Relaxed structures: ZrO2

One point defect at a time was put into strained ZrO2: O vacancy; Zr vacancy; Kr interstitial. The perfect cell has 24 atoms. Its lattice was held, and the atoms relaxed.

ZrO2 (Ccce), under +2% of biaxial strain in the (110) plane, relaxed in PBEsol (VASP):
{"group": "Ccce", "origin": 2, "cell": {"a": 5.03, "b": 5.174, "c": 5.28}, "sites": [["O", "8h", 0.25, 0, 0.444], ["Zr", "4b", 0, 0.25, 0.75]]}

ZrO2 (Ccce), under +2% of biaxial strain in the (110) plane, relaxed in LDA (SIESTA):
{"group": "Ccce", "origin": 2, "cell": {"a": 4.982, "b": 5.174, "c": 5.28}, "sites": [["O", "8h", 0.25, 0, 0.4456], ["Zr", "4b", 0, 0.25, 0.75]]}

A neutral O vacancy in ZrO2 (Ccce), under +2% of biaxial strain in the (110) plane, 24-atom cell, relaxed in PBEsol (VASP):
23
Lattice="0 -5.174 5.03 0 -5.174 -5.03 5.2795 0 -5.03" pbc="T T T"
O 3.678 -6.468 -6.287
O 4.25 -3.822 -6.19
Zr 2.665 -2.617 -5.012
O 3.663 -9.055 -3.772
O 1.615 -6.465 -3.784
O 1.041 -3.881 -3.772
O 4.251 -1.36 -3.813
O 4.251 -6.401 -3.732
Zr 0.017 -7.745 -2.505
Zr 5.269 -7.748 -2.5
Zr 2.665 -5.144 -2.533
Zr 2.615 -0.018 -2.509
O 4.25 -3.939 -1.355
O 1.618 -9.075 -1.255
O 1.03 -6.468 -1.257
O 3.674 -6.468 -1.257
O 1.618 -3.861 -1.26
O 1.042 -1.294 -1.257
Zr 0.017 -5.19 -0.01
Zr 5.269 -5.187 -0.015
Zr 2.615 -2.569 -0.006
O 1.615 -6.47 1.269
O 0.971 -3.881 1.257

A neutral Zr vacancy in ZrO2 (Ccce), under +2% of biaxial strain in the (110) plane, 24-atom cell, spin-polarized, relaxed in PBEsol (VASP):
{"group": "F222", "cell": {"a": 10.06, "b": 10.348, "c": 10.559}, "sites": [["O", "16k", 0.1233, 0.1162, 0.3955], ["O", "16k", 0.1287, 0.1274, 0.6424], ["O", "16k", 0.1289, 0.1431, 0.1527], ["O", "16k", 0.1459, 0.1242, 0.8856], ["Zr", "4b", 0, 0, 0.5], ["Zr", "8h", 0.25, 0.25, 0.014], ["Zr", "8i", 0.25, 0.0113, 0.25], ["Zr", "8j", 0.0104, 0.25, 0.75]]}

A neutral Zr vacancy in ZrO2 (Ccce), under +2% of biaxial strain in the (110) plane, 24-atom cell, spin-polarized, relaxed in LDA (SIESTA):
{"group": "F222", "cell": {"a": 9.963, "b": 10.348, "c": 10.559}, "sites": [["O", "16k", 0.0891, 0.1248, 0.6283], ["O", "16k", 0.1189, 0.1368, 0.1424], ["O", "16k", 0.1278, 0.1067, 0.8992], ["O", "16k", 0.1344, 0.1237, 0.385], ["Zr", "4c", 0.25, 0.25, 0.25], ["Zr", "8e", 0.239, 0, 0.5], ["Zr", "8f", 0, 0.2369, 0], ["Zr", "8g", 0, 0, 0.2351]]}

A neutral Kr interstitial in ZrO2 (Ccce), under +2% of biaxial strain in the (110) plane, 24-atom cell, relaxed in PBEsol (VASP):
25
Lattice="0 -5.174 5.03 0 -5.174 -5.03 5.2795 0 -5.03" pbc="T T T"
O 4.551 -4.464 -6.852
O 1.968 -5.613 -5.74
Zr 0.184 -4.998 -4.804
Zr 2.412 -7.423 -4.626
O 3.939 -8.725 -4.046
O 4.039 -6.194 -3.996
O 4.06 -3.613 -4.014
O 4.07 -0.993 -3.872
O 1.381 -3.706 -3.73
O 1.43 -6.267 -3.309
Zr 5.196 -7.649 -2.702
Zr 3.081 -5.015 -2.65
Zr 2.697 -10.039 -2.536
Zr 0.253 -7.78 -2.481
Kr 3.056 -2.424 -1.976
O 4.855 -4.374 -1.595
O 2.036 -8.415 -1.53
O 3.854 -6.692 -1.538
O 2.149 -5.082 -0.808
O 0.785 -2.739 -0.82
O 0.37 -6.841 -0.74
Zr 2.471 -7.118 -0.059
Zr 0.167 -4.824 -0.079
O 1.386 -3.771 1.305
O 1.334 -6.236 1.578
